Relaxed structures: TaAs2

Films of TaAs2 were cut with (100) or (110) faces. Each has the bulk's composition, and bare surfaces. The in-plane lattice was held at the bulk's, and all atoms relaxed.

The (100) surface of TaAs2 (C2/m), 12.3 Å film, relaxed in PBE (VASP):
18
Lattice="7.8418 0 0 0 3.4216 0 0 0 23.7506" pbc="T T F"
As 1.07 1.711 6.516
As 4.38 0 6.773
Ta 7.06 0 7.142
Ta 3.123 1.711 8.493
As 5.77 1.711 8.66
As 1.069 0 9.037
As 3.636 0 10.573
As 6.709 1.711 11
Ta 1.558 1.711 11.115
Ta 5.465 0 12.636
As 0.314 0 12.75
As 3.387 1.711 13.177
As 5.954 1.711 14.713
As 1.253 0 15.091
Ta 3.9 0 15.258
Ta 7.805 1.711 16.609
As 2.644 1.711 16.978
As 5.953 0 17.234

The (110) surface of TaAs2 (C2/m), 9.5 Å film, relaxed in PBE (VASP):
18
Lattice="5.023 -0.0006 0 -1.3672 6.9381 0 0 0 21.8739" pbc="T T F"
As 0.518 1.074 6.608
As -0.804 4.169 7.101
Ta 3.14 1.827 7.347
As 1.718 3.961 8.074
Ta 3.169 6.284 8.385
As 2.039 0.068 9.045
As 4.487 1.737 9.684
Ta 2.002 2.494 10.398
As 3.383 4.794 10.49
As 0.636 4.598 11.384
Ta 2.017 6.898 11.476
As 0.9 0.717 12.189
As 3.347 2.386 12.829
Ta 0.85 3.108 13.489
As 2.301 5.431 13.8
Ta 2.246 0.627 14.527
As -0.2 5.223 14.773
As -0.154 1.381 15.266
